Relaxed structures: TiSiO4

A uniaxial stress strained TiSiO4 along [010]. Positive strain is tensile. Indices refer to the conventional cell of the ordered crystal (P2). The atoms and the rest of the lattice relaxed, so that the only stress is the imposed one.

TiSiO4 (P2), relaxed in r2SCAN (VASP):
{"group": "P2", "cell": {"a": 5.753, "b": 5.255, "c": 9.174, "beta": 90.25}, "sites": [["O", "2e", 0.0112, 0.08, 0.8102], ["O", "2e", 0.0892, 0.5518, 0.2711], ["O", "2e", 0.2906, 0.6435, 0.9398], ["O", "2e", 0.2974, 0.1635, 0.3996], ["O", "2e", 0.3421, 0.7778, 0.6313], ["O", "2e", 0.4024, 0.2816, 0.1284], ["Si", "1c", 0.5, 0.4636, 0], ["Si", "2e", 0.194, 0.2686, 0.2468], ["Ti", "1d", 0.5, 0.9668, 0.5], ["Ti", "2e", 0.1399, 0.7682, 0.7811]]}

TiSiO4 (P2), +0.75% uniaxial strain along [010], relaxed in r2SCAN (VASP):
{"group": "P2", "cell": {"a": 5.754, "b": 5.297, "c": 9.158, "beta": 90.04}, "sites": [["O", "2e", 0.0066, 0.9255, 0.1895], ["O", "2e", 0.0831, 0.4543, 0.7286], ["O", "2e", 0.2905, 0.3551, 0.0593], ["O", "2e", 0.2968, 0.8348, 0.5996], ["O", "2e", 0.3434, 0.2182, 0.3679], ["O", "2e", 0.4029, 0.7145, 0.871], ["Si", "1c", 0.5, 0.5338, 0], ["Si", "2e", 0.1933, 0.7328, 0.753], ["Ti", "1d", 0.5, 0.0296, 0.5], ["Ti", "2e", 0.1395, 0.2331, 0.2184]]}

TiSiO4 (P2), +0.75% uniaxial strain along [010], relaxed in PBEsol (Quantum ESPRESSO):
{"group": "P2", "cell": {"a": 5.809, "b": 5.364, "c": 9.211, "beta": 90.42}, "sites": [["O", "2e", 0.0026, 0.9414, 0.8086], ["O", "2e", 0.0669, 0.4685, 0.7285], ["O", "2e", 0.2969, 0.3487, 0.0648], ["O", "2e", 0.3036, 0.8292, 0.6021], ["O", "2e", 0.3393, 0.2075, 0.372], ["O", "2e", 0.396, 0.7075, 0.8743], ["Si", "1c", 0.5, 0.526, 0], ["Si", "2e", 0.1911, 0.7372, 0.7542], ["Ti", "1d", 0.5, 0.0199, 0.5], ["Ti", "2e", 0.1416, 0.237, 0.2217]]}

TiSiO4 (P2), +1.5% uniaxial strain along [010], relaxed in r2SCAN (VASP):
{"group": "P2", "cell": {"a": 5.751, "b": 5.336, "c": 9.136, "beta": 90.4}, "sites": [["O", "2e", 0.0013, 0.931, 0.1892], ["O", "2e", 0.0769, 0.4603, 0.7282], ["O", "2e", 0.2896, 0.3534, 0.0577], ["O", "2e", 0.2958, 0.8332, 0.5983], ["O", "2e", 0.3453, 0.2145, 0.3665], ["O", "2e", 0.4045, 0.7103, 0.8699], ["Si", "1c", 0.5, 0.5308, 0], ["Si", "2e", 0.1928, 0.7343, 0.7524], ["Ti", "1d", 0.5, 0.0264, 0.5], ["Ti", "2e", 0.1388, 0.2344, 0.2174]]}

TiSiO4 (P2), +1.5% uniaxial strain along [010], relaxed in PBEsol (Quantum ESPRESSO):
{"group": "P2", "cell": {"a": 5.804, "b": 5.404, "c": 9.198, "beta": 90.69}, "sites": [["O", "2e", 0.0074, 0.9468, 0.8087], ["O", "2e", 0.0609, 0.4745, 0.7285], ["O", "2e", 0.2967, 0.347, 0.0642], ["O", "2e", 0.3032, 0.8273, 0.6014], ["O", "2e", 0.34, 0.2038, 0.3714], ["O", "2e", 0.3963, 0.7037, 0.8738], ["Si", "1c", 0.5, 0.5233, 0], ["Si", "2e", 0.1904, 0.7385, 0.7539], ["Ti", "1d", 0.5, 0.0166, 0.5], ["Ti", "2e", 0.141, 0.2383, 0.2213]]}

TiSiO4 (P2), +2.25% uniaxial strain along [010], relaxed in r2SCAN (VASP):
{"group": "P2", "cell": {"a": 5.75, "b": 5.376, "c": 9.124, "beta": 90.74}, "sites": [["O", "2e", 0.0041, 0.9369, 0.8109], ["O", "2e", 0.0703, 0.4668, 0.7282], ["O", "2e", 0.2895, 0.3515, 0.0568], ["O", "2e", 0.2954, 0.8311, 0.5976], ["O", "2e", 0.3463, 0.2105, 0.3658], ["O", "2e", 0.405, 0.7062, 0.8694], ["Si", "1c", 0.5, 0.5277, 0], ["Si", "2e", 0.1923, 0.7359, 0.7521], ["Ti", "1d", 0.5, 0.0227, 0.5], ["Ti", "2e", 0.1384, 0.236, 0.2169]]}

TiSiO4 (P2), +2.25% uniaxial strain along [010], relaxed in PBEsol (Quantum ESPRESSO):
{"group": "P2", "cell": {"a": 5.798, "b": 5.444, "c": 9.184, "beta": 91.03}, "sites": [["O", "2e", 0.0132, 0.9528, 0.8086], ["O", "2e", 0.0539, 0.4813, 0.7285], ["O", "2e", 0.2965, 0.3449, 0.0634], ["O", "2e", 0.3028, 0.825, 0.6007], ["O", "2e", 0.3406, 0.1999, 0.3707], ["O", "2e", 0.3966, 0.6994, 0.8733], ["Si", "1c", 0.5, 0.5201, 0], ["Si", "2e", 0.1898, 0.7401, 0.7536], ["Ti", "1d", 0.5, 0.013, 0.5], ["Ti", "2e", 0.1403, 0.2399, 0.2208]]}

TiSiO4 (P2), +2.25% uniaxial strain along [010], other dimensions held, relaxed in r2SCAN (VASP):
{"group": "P2", "cell": {"a": 5.754, "b": 5.376, "c": 9.172, "beta": 90.22}, "sites": [["O", "2e", 0.002, 0.0671, 0.8106], ["O", "2e", 0.0765, 0.5372, 0.2707], ["O", "2e", 0.2931, 0.6466, 0.938], ["O", "2e", 0.3004, 0.1673, 0.3983], ["O", "2e", 0.3396, 0.7882, 0.63], ["O", "2e", 0.3994, 0.2907, 0.1271], ["Si", "1c", 0.5, 0.4692, 0], ["Si", "2e", 0.1921, 0.2654, 0.2455], ["Ti", "1d", 0.5, 0.9741, 0.5], ["Ti", "2e", 0.1386, 0.7658, 0.78]]}

TiSiO4 (P2), +2.25% uniaxial strain along [010], other dimensions held, relaxed in PBEsol (Quantum ESPRESSO):
{"group": "P2", "cell": {"a": 5.811, "b": 5.444, "c": 9.23, "beta": 90.08}, "sites": [["O", "2e", 0.007, 0.9494, 0.8078], ["O", "2e", 0.0595, 0.4777, 0.7289], ["O", "2e", 0.302, 0.3465, 0.0698], ["O", "2e", 0.3093, 0.8262, 0.6054], ["O", "2e", 0.3336, 0.2013, 0.3759], ["O", "2e", 0.3887, 0.7023, 0.878], ["Si", "1c", 0.5, 0.5228, 0], ["Si", "2e", 0.1893, 0.739, 0.7561], ["Ti", "1d", 0.5, 0.0156, 0.5], ["Ti", "2e", 0.1409, 0.2385, 0.2247]]}
